Crystal record: Ga3Al2BAs6 (C2)

The starting structure is that of GaAs (F-43m), with 1/3 of the Ga replaced by Al and 1/6 of the Ga replaced by B in one ordered arrangement.

Structure relaxed by r2SCAN in our DFT code. Relaxed separately: PBEsol (our DFT code) and the machine-learned potential PET-MAD-S 1.6.

Computing times, on virtual CPUs of a shared AMD EPYC server
Method | k-points | One run
r2SCAN (our DFT code) | 5×5×4 | 1.9 min on 1 CPU
r2SCAN (GPAW) | 5×5×4 | not given
PBEsol (our DFT code) | 5×5×4 | 93 s on 1 CPU
r2SCAN+rVV10 (our DFT code) | 5×5×4 | 56 s on 1 CPU
HSE06 (our DFT code) | 2×2×2 | 51 s on 1 CPU
PET-MAD-S 1.6 | n/a | under 1 s on 1 CPU
One run is the wall time to compute the 12-atom cell from scratch, at fixed geometry with those k-points, plus any analysis of its bands, orbitals and charges, which differs between methods. Semilocal runs correct the energies, forces and stresses of HSE06 (our DFT code) for a coarse k-mesh, and a single run's time leaves them out.

The hardness isn't simulated, but is estimated as 0.151 times the shear modulus, by Teter's empirical rule. In tests on known covalent crystals, that was typically within 20% of the measured hardness, and at times 50% off. It leaves out the hardening of real samples by alloying, dopants and other defects.

The crystal is monoclinic (C2). Its primitive cell in extended XYZ format, in Å:
12
Lattice="2.7606 8.2959 0.001 2.7606 -8.2959 0.001 -0.002 0 -5.5265" pbc="T T T"
B 2.76 -5.527 -2.762
Al 2.761 -8.201 0.001
Al 2.76 5.502 -2.762
Ga 2.761 2.761 0.001
Ga 2.761 -2.878 0.001
Ga 2.76 0.045 -2.762
As 1.506 -4.289 -1.529
As 4.138 -1.382 -1.321
As 1.242 1.525 -1.527
As 4.013 -4.289 -3.995
As 1.382 -1.382 -4.203
As 4.277 1.525 -3.997

Al has 4 As at 2.42 to 2.46 Å; Ga has 4 As at 2.43 to 2.48 Å; B has 4 As at 2.15 Å.

Method | Formation energy (eV/atom) | Bulk modulus (GPa) | Vickers hardness estimate (GPa) | Shear modulus (GPa)
r2SCAN | −0.381 | n/a | n/a | n/a
PBEsol | −0.239 | 78 | 7.1 | 47
PET-MAD-S 1.6 | −0.368 | 74 | 7.4 | 49

The tight-binding model GFN1-xTB disagrees on the Vickers hardness estimate, giving 5.2 GPa.

At 0 K, PBEsol finds no imaginary vibration at the zone centre.